Relaxed structures: HgZn2Te3

Films of HgZn2Te3 with (010) faces were cut to different thicknesses. Each has the bulk's composition, and bare surfaces. Indices refer to the conventional cell of the ordered crystal (Cc). On the cubic axes of the simpler crystal in which Zn and Hg aren't told apart, (010) is of the type {110}. The in-plane lattice was held at the bulk's, and all atoms relaxed.

The (010) surface of HgZn2Te3 (Cc), 6.6 Å film, relaxed in HSE06:
12
Lattice="7.6826 -0.0017 0 -2.5412 7.2511 0 0 0 17.4265" pbc="T T F"
Te 0.05 2.82 6.375
Te 2.485 6.253 6.375
Hg 7.458 0.146 6.985
Zn 2.388 3.742 7.003
Te 4.072 2.547 8.592
Zn -1.064 3.466 8.713
Zn 1.507 7.091 8.713
Te -1.04 6.173 8.835
Zn 7.5 0.116 10.423
Hg 2.346 3.772 10.441
Te -0.086 2.629 11.052
Te 2.621 6.445 11.052

The (010) surface of HgZn2Te3 (Cc), 6.6 Å film, relaxed in PBEsol:
12
Lattice="7.5917 0 0 -2.5095 7.1672 0 0 0 17.4265" pbc="T T F"
Te 0.043 2.802 6.391
Te 2.441 6.183 6.391
Hg 7.365 0.149 7.047
Zn 2.349 3.708 7.054
Te 4.046 2.503 8.572
Zn -1.035 3.415 8.713
Zn 1.506 6.999 8.713
Te -1.004 6.086 8.854
Zn 7.4 0.124 10.373
Hg 2.315 3.732 10.379
Te -0.1 2.6 11.035
Te 2.584 6.385 11.035

The (010) surface of HgZn2Te3 (Cc), 6.6 Å film, relaxed in r2SCAN:
12
Lattice="7.6518 0.002 0 -2.5275 7.2291 0 0 0 17.4265" pbc="T T F"
Te 0.053 2.824 6.382
Te 2.468 6.23 6.382
Hg 7.425 0.152 7.023
Zn 2.371 3.739 7.027
Te 4.071 2.531 8.561
Zn -1.051 3.451 8.713
Zn 1.511 7.066 8.713
Te -1.019 6.144 8.865
Zn 7.461 0.126 10.399
Hg 2.335 3.766 10.404
Te -0.095 2.615 11.044
Te 2.615 6.439 11.044

The (010) surface of HgZn2Te3 (Cc), 13.2 Å film, relaxed in HSE06:
24
Lattice="7.6826 -0.0017 0 -2.5412 7.2511 0 0 0 24.0166" pbc="T T F"
Te 0.013 2.841 6.278
Te 2.438 6.29 6.335
Hg 7.385 0.203 7.031
Zn 2.293 3.803 7.055
Zn -1.181 3.565 8.519
Te 3.992 2.607 8.607
Zn 1.377 7.163 8.588
Te -1.129 6.225 8.849
Te 0.001 2.589 10.74
Hg 2.645 3.577 10.94
Te 2.648 6.405 10.852
Zn -2.471 7.184 10.967
Zn 1.37 7.184 13.05
Hg -1.196 3.578 13.077
Te -1.193 6.406 13.164
Te 3.843 2.588 13.276
Te 2.712 6.224 15.168
Te 0.151 2.608 15.41
Zn -2.465 7.164 15.429
Zn 2.661 3.564 15.497
Hg 3.544 0.204 16.985
Zn 6.134 3.802 16.961
Te 3.854 2.84 17.738
Te -1.403 6.291 17.681

The (010) surface of HgZn2Te3 (Cc), 13.2 Å film, relaxed in PBEsol:
24
Lattice="7.5917 0 0 -2.5095 7.1672 0 0 0 24.0166" pbc="T T F"
Te 0.012 2.822 6.329
Te 2.395 6.217 6.393
Hg 7.292 0.208 7.121
Zn 2.257 3.766 7.142
Te 3.958 2.569 8.641
Zn -1.159 3.518 8.554
Zn 1.368 7.077 8.63
Te -1.1 6.141 8.908
Te -0.006 2.552 10.744
Hg 2.613 3.539 10.944
Te 2.62 6.344 10.863
Zn -2.441 7.101 10.982
Zn 1.355 7.101 13.034
Hg -1.182 3.539 13.072
Te -1.176 6.344 13.154
Te 3.79 2.552 13.273
Te 2.696 6.141 15.109
Te 0.162 2.569 15.375
Zn -2.428 7.077 15.386
Zn 2.637 3.518 15.462
Hg 3.496 0.208 16.896
Zn 6.052 3.766 16.875
Te -1.4 6.217 17.624
Te 3.808 2.822 17.688

The (010) surface of HgZn2Te3 (Cc), 13.2 Å film, relaxed in r2SCAN:
24
Lattice="7.6518 0.002 0 -2.5275 7.2291 0 0 0 24.0166" pbc="T T F"
Te 0.014 2.845 6.291
Te 2.418 6.268 6.354
Hg 7.351 0.211 7.071
Zn 2.273 3.8 7.087
Zn -1.172 3.55 8.526
Te 3.983 2.595 8.596
Zn 1.377 7.141 8.6
Te -1.111 6.194 8.879
Te 0 2.571 10.73
Hg 2.644 3.571 10.94
Te 2.644 6.402 10.854
Zn -2.456 7.161 10.973
Zn 1.37 7.162 13.044
Hg -1.182 3.57 13.077
Te -1.182 6.401 13.163
Te 3.825 2.572 13.286
Te 2.715 6.195 15.137
Te 0.157 2.594 15.42
Zn -2.449 7.14 15.416
Zn 2.654 3.551 15.49
Hg 3.525 0.21 16.946
Zn 6.099 3.801 16.929
Te 3.84 2.846 17.726
Te -1.408 6.267 17.663

The (010) surface of HgZn2Te3 (Cc), 19.8 Å film, relaxed in HSE06:
36
Lattice="7.6826 -0.0017 0 -2.5412 7.2511 0 0 0 30.6067" pbc="T T F"
Te -0.015 2.862 6.247
Te 2.411 6.307 6.305
Hg 7.36 0.221 6.982
Zn 2.27 3.818 7.012
Zn -1.199 3.578 8.497
Te 3.972 2.62 8.558
Zn 1.357 7.176 8.565
Te -1.152 6.242 8.795
Te -0.033 2.612 10.727
Te 2.623 6.424 10.835
Hg 2.612 3.596 10.868
Zn -2.498 7.206 10.899
Hg -1.211 3.585 13.106
Te -1.204 6.413 13.081
Zn 1.35 7.201 13.053
Te 3.825 2.602 13.201
Te 2.676 6.257 15.175
Zn 2.605 3.585 15.345
Zn -2.507 7.211 15.262
Te 0.105 2.632 15.432
Te -1.287 6.228 17.406
Te 3.908 2.787 17.525
Hg 1.36 7.21 17.501
Zn -1.221 3.576 17.554
Zn 2.614 3.579 19.707
Hg -2.5 7.222 19.739
Te 0.052 2.799 19.772
Te 2.538 6.237 19.88
Te 3.96 2.616 21.812
Zn -1.214 3.552 22.041
Te -1.14 6.246 22.049
Zn 1.371 7.203 22.11
Zn 7.382 0.191 23.595
Hg 2.248 3.847 23.625
Te -0.16 2.683 24.302
Te 2.556 6.487 24.36

The (010) surface of HgZn2Te3 (Cc), 19.8 Å film, relaxed in PBEsol:
36
Lattice="7.5917 0 0 -2.5095 7.1672 0 0 0 30.6067" pbc="T T F"
Te -0.015 2.843 6.334
Te 2.368 6.235 6.402
Hg 7.268 0.226 7.109
Zn 2.235 3.78 7.137
Te 3.94 2.581 8.627
Zn -1.176 3.531 8.569
Zn 1.349 7.09 8.648
Te -1.123 6.158 8.891
Te -0.038 2.574 10.767
Hg 2.582 3.557 10.908
Te 2.595 6.361 10.887
Zn -2.466 7.12 10.951
Hg -1.197 3.545 13.134
Te -1.187 6.35 13.108
Zn 1.335 7.118 13.077
Te 3.771 2.567 13.233
Te 2.649 6.181 15.163
Zn 2.571 3.546 15.347
Zn -2.479 7.129 15.26
Te 0.108 2.597 15.443
Te -1.279 6.15 17.374
Te 3.864 2.767 17.498
Zn -1.206 3.535 17.53
Hg 1.344 7.129 17.473
Te 0.054 2.778 19.72
Zn 2.584 3.537 19.655
Hg -2.469 7.141 19.699
Te 2.503 6.157 19.839
Te 3.928 2.574 21.716
Zn -1.192 3.506 21.958
Te -1.111 6.165 21.979
Zn 1.365 7.115 22.038
Zn 7.285 0.197 23.47
Hg 2.217 3.81 23.498
Te -0.173 2.652 24.205
Te 2.526 6.426 24.273

The (010) surface of HgZn2Te3 (Cc), 19.8 Å film, relaxed in r2SCAN:
36
Lattice="7.6518 0.002 0 -2.5275 7.2291 0 0 0 30.6067" pbc="T T F"
Te -0.013 2.867 6.266
Te 2.39 6.286 6.334
Hg 7.325 0.231 7.03
Zn 2.25 3.816 7.054
Zn -1.191 3.564 8.51
Te 3.963 2.609 8.556
Zn 1.356 7.154 8.589
Te -1.134 6.212 8.834
Te -0.036 2.593 10.724
Te 2.617 6.421 10.848
Hg 2.609 3.59 10.874
Zn -2.483 7.182 10.913
Hg -1.196 3.575 13.114
Te -1.195 6.407 13.087
Zn 1.347 7.182 13.057
Te 3.806 2.588 13.219
Te 2.674 6.231 15.158
Zn 2.595 3.574 15.348
Zn -2.495 7.187 15.259
Te 0.112 2.616 15.449
Te -1.284 6.201 17.388
Te 3.895 2.794 17.519
Zn -1.215 3.566 17.549
Hg 1.367 7.19 17.492
Zn 2.607 3.569 19.694
Hg -2.481 7.203 19.733
Te 0.055 2.805 19.759
Te 2.526 6.209 19.883
Te 3.955 2.598 21.772
Zn -1.206 3.539 22.018
Te -1.127 6.222 22.051
Zn 1.371 7.18 22.096
Zn 7.34 0.202 23.553
Hg 2.236 3.844 23.576
Te -0.173 2.671 24.273
Te 2.549 6.482 24.341
